Relaxed structures: SiC

In SiC, one C atom in 20 (site 2 of 5) was replaced by B or N. All runs used one cell of 40 atoms, in which the atoms and the lattice relaxed.

B substituting for C (site 2 of 5) in SiC (R3m), 1 in 20, relaxed in PBE (Quantum ESPRESSO):
{"group": "R3m", "cell": {"a": 6.199, "c": 38.223}, "sites": [["B", "3a", 0, 0, 0.6008], ["C", "3a", 0, 0, 0], ["C", "3a", 0, 0, 0.1327], ["C", "3a", 0, 0, 0.4008], ["C", "3a", 0, 0, 0.8668], ["C", "9b", 0, 0.5, 0.4], ["C", "9b", 0, 0.5, 0.6], ["C", "9b", 0.0029, 0.5015, 0.8658], ["C", "9b", 0.0032, 0.5016, 0.0011], ["C", "9b", 0.167, 0.3341, 0.4667], ["Si", "3a", 0, 0, 0.05], ["Si", "3a", 0, 0, 0.1821], ["Si", "3a", 0, 0, 0.4503], ["Si", "3a", 0, 0, 0.6517], ["Si", "3a", 0, 0, 0.9166], ["Si", "9b", 0.0002, 0.5001, 0.4498], ["Si", "9b", 0.0017, 0.5009, 0.0505], ["Si", "9b", 0.0064, 0.5032, 0.9154], ["Si", "9b", 0.1671, 0.3341, 0.5164], ["Si", "9b", 0.1673, 0.3346, 0.9836]]}

N substituting for C (site 2 of 5) in SiC (R3m), 1 in 20, relaxed in PBE (Quantum ESPRESSO):
{"group": "R3m", "cell": {"a": 6.181, "c": 37.846}, "sites": [["C", "3a", 0, 0, 0.3664], ["C", "3a", 0, 0, 0.5001], ["C", "3a", 0, 0, 0.6338], ["C", "3a", 0, 0, 0.8995], ["C", "9b", 0.0003, 0.5002, 0.6333], ["C", "9b", 0.0019, 0.501, 0.1], ["C", "9b", 0.1668, 0.3336, 0.2333], ["C", "9b", 0.1672, 0.3343, 0.8329], ["C", "9b", 0.1679, 0.3358, 0.7002], ["N", "3a", 0, 0, 0.1001], ["Si", "3a", 0, 0, 0.1505], ["Si", "3a", 0, 0, 0.416], ["Si", "3a", 0, 0, 0.5504], ["Si", "3a", 0, 0, 0.6841], ["Si", "3a", 0, 0, 0.9501], ["Si", "9b", 0.0003, 0.5001, 0.6833], ["Si", "9b", 0.0007, 0.5004, 0.1501], ["Si", "9b", 0.0072, 0.5036, 0.4161], ["Si", "9b", 0.1667, 0.3334, 0.2837], ["Si", "9b", 0.1674, 0.3347, 0.8835]]}
